Relaxed structures: WAl12

Films of WAl12 with (001) faces were cut to different thicknesses. Each has the bulk's composition, and bare surfaces. The in-plane lattice was held at the bulk's, and all atoms relaxed.

WAl12 (Im-3), relaxed in PBE (Quantum ESPRESSO):
{"group": "Im-3", "cell": {"a": 7.585}, "sites": [["Al", "24g", 0, 0.1864, 0.3088], ["W", "2a", 0, 0, 0]]}

The (001) surface of WAl12 (Im-3), 3.8 Å film, relaxed in PBE (Quantum ESPRESSO):
13
Lattice="7.5851 0 0 0 7.5851 0 0 0 15.9024" pbc="T T F"
Al 0 1.34 6.586
Al 1.448 3.793 6.593
Al 6.137 3.793 6.593
Al 0 6.245 6.586
Al 2.434 1.482 7.951
Al 5.151 1.482 7.951
W 3.793 3.793 7.951
Al 2.434 6.103 7.951
Al 5.151 6.103 7.951
Al 0 1.34 9.316
Al 1.448 3.793 9.31
Al 6.137 3.793 9.31
Al 0 6.245 9.316

The (001) surface of WAl12 (Im-3), 7.6 Å film, relaxed in PBE (Quantum ESPRESSO):
26
Lattice="7.5851 0 0 0 7.5851 0 0 0 19.6961" pbc="T T F"
Al 0 1.328 6.738
Al 1.436 3.793 6.681
Al 6.149 3.793 6.681
Al 0 6.258 6.738
Al 2.425 1.456 7.887
Al 5.16 1.456 7.887
Al 2.425 6.129 7.887
Al 5.16 6.129 7.887
W 3.793 3.793 7.972
Al 1.466 3.793 9.442
Al 6.119 3.793 9.442
Al 0 1.425 9.46
Al 0 6.16 9.46
Al 3.793 2.368 10.236
Al 3.793 5.217 10.236
Al 2.326 0 10.254
Al 5.259 0 10.254
W 0 0 11.724
Al 1.367 2.336 11.809
Al 6.218 2.336 11.809
Al 1.367 5.249 11.809
Al 6.218 5.249 11.809
Al 2.357 0 13.015
Al 5.228 0 13.015
Al 3.793 2.465 12.958
Al 3.793 5.12 12.958

The (001) surface of WAl12 (Im-3), 11.4 Å film, relaxed in PBE (Quantum ESPRESSO):
39
Lattice="7.5851 0 0 0 7.5851 0 0 0 23.4899" pbc="T T F"
Al 0 1.313 6.712
Al 1.414 3.793 6.721
Al 6.171 3.793 6.721
Al 0 6.272 6.712
Al 2.421 1.461 7.914
Al 5.164 1.461 7.914
Al 2.421 6.124 7.914
Al 5.164 6.124 7.914
W 3.793 3.793 7.997
Al 0 1.436 9.442
Al 0 6.149 9.442
Al 1.467 3.793 9.452
Al 6.118 3.793 9.452
Al 2.338 0 10.308
Al 5.247 0 10.308
Al 3.793 2.369 10.292
Al 3.793 5.216 10.292
W 0 0 11.745
Al 1.422 2.323 11.745
Al 6.163 2.323 11.745
Al 1.422 5.262 11.745
Al 6.163 5.262 11.745
Al 2.338 0 13.182
Al 5.247 0 13.182
Al 3.793 2.369 13.198
Al 3.793 5.216 13.198
Al 0 1.436 14.047
Al 1.467 3.793 14.038
Al 6.118 3.793 14.038
Al 0 6.149 14.047
W 3.793 3.793 15.493
Al 2.421 1.461 15.576
Al 5.164 1.461 15.576
Al 2.421 6.124 15.576
Al 5.164 6.124 15.576
Al 0 1.313 16.778
Al 1.414 3.793 16.769
Al 6.171 3.793 16.769
Al 0 6.272 16.778
